Relaxed structures: RuNiAl2

Shear strain was applied to RuNiAl2 between [100] and [001]. The strain is the decrease of the right angle between them, in hundredths of a radian. Only the atoms relaxed in the strained cells.

RuNiAl2 (P4/mmm), +1.5% shear strain between [100] and [001], relaxed in PBEsol (VASP):
{"group": "P2/m", "cell": {"a": 2.971, "b": 2.971, "c": 5.676, "beta": 90.86}, "sites": [["Al", "2m", 0.0022, 0, 0.7507], ["Ni", "1e", 0.5, 0.5, 0], ["Ru", "1h", 0.5, 0.5, 0.5]]}

RuNiAl2 (P4/mmm), +3% shear strain between [100] and [001], relaxed in PBEsol (VASP):
{"group": "P2/m", "cell": {"a": 2.972, "b": 2.971, "c": 5.677, "beta": 91.72}, "sites": [["Al", "2m", 0.0044, 0, 0.7506], ["Ni", "1e", 0.5, 0.5, 0], ["Ru", "1h", 0.5, 0.5, 0.5]]}

RuNiAl2 (P4/mmm), +4.5% shear strain between [100] and [001], relaxed in PBEsol (VASP):
{"group": "P2/m", "cell": {"a": 2.972, "b": 2.971, "c": 5.678, "beta": 92.58}, "sites": [["Al", "2m", 0.0066, 0, 0.7506], ["Ni", "1e", 0.5, 0.5, 0], ["Ru", "1h", 0.5, 0.5, 0.5]]}
